Relaxed structures: HfTiO4

In HfTiO4, every Ti atom was replaced by Si or Sn. Each began in the structure of HfTiO4, and the atoms and the lattice relaxed within its symmetry.

HfTiO4 (P21/m), relaxed in PBE (VASP):
{"group": "P2_1/m", "cell": {"a": 6.046, "b": 3.634, "c": 6.973, "beta": 112.0}, "sites": [["Hf", "2e", 0.2688, 0.25, 0.7967], ["O", "2e", 0.0892, 0.75, 0.1858], ["O", "2e", 0.1143, 0.75, 0.7114], ["O", "2e", 0.3582, 0.25, 0.5433], ["O", "2e", 0.4204, 0.25, 0.1142], ["Ti", "2e", 0.2067, 0.25, 0.2737]]}

HfSiO4 (P21/m), relaxed in PBE (VASP):
{"group": "P2_1/m", "cell": {"a": 5.421, "b": 3.622, "c": 6.858, "beta": 102.23}, "sites": [["Hf", "2e", 0.2688, 0.25, 0.8067], ["O", "2e", 0.1086, 0.75, 0.8349], ["O", "2e", 0.1395, 0.75, 0.2704], ["O", "2e", 0.2965, 0.25, 0.5313], ["O", "2e", 0.4182, 0.25, 0.1391], ["Si", "2e", 0.2027, 0.25, 0.2876]]}

HfSiO4 (P21/m), held on the lattice of HfTiO4, relaxed in PBE (VASP):
{"group": "P2_1/m", "cell": {"a": 6.049, "b": 3.634, "c": 6.969, "beta": 111.98}, "sites": [["Hf", "2e", 0.2634, 0.25, 0.7957], ["O", "2e", 0.1167, 0.75, 0.2284], ["O", "2e", 0.1207, 0.75, 0.7896], ["O", "2e", 0.2973, 0.25, 0.5253], ["O", "2e", 0.3887, 0.25, 0.1335], ["Si", "2e", 0.1924, 0.25, 0.2696]]}
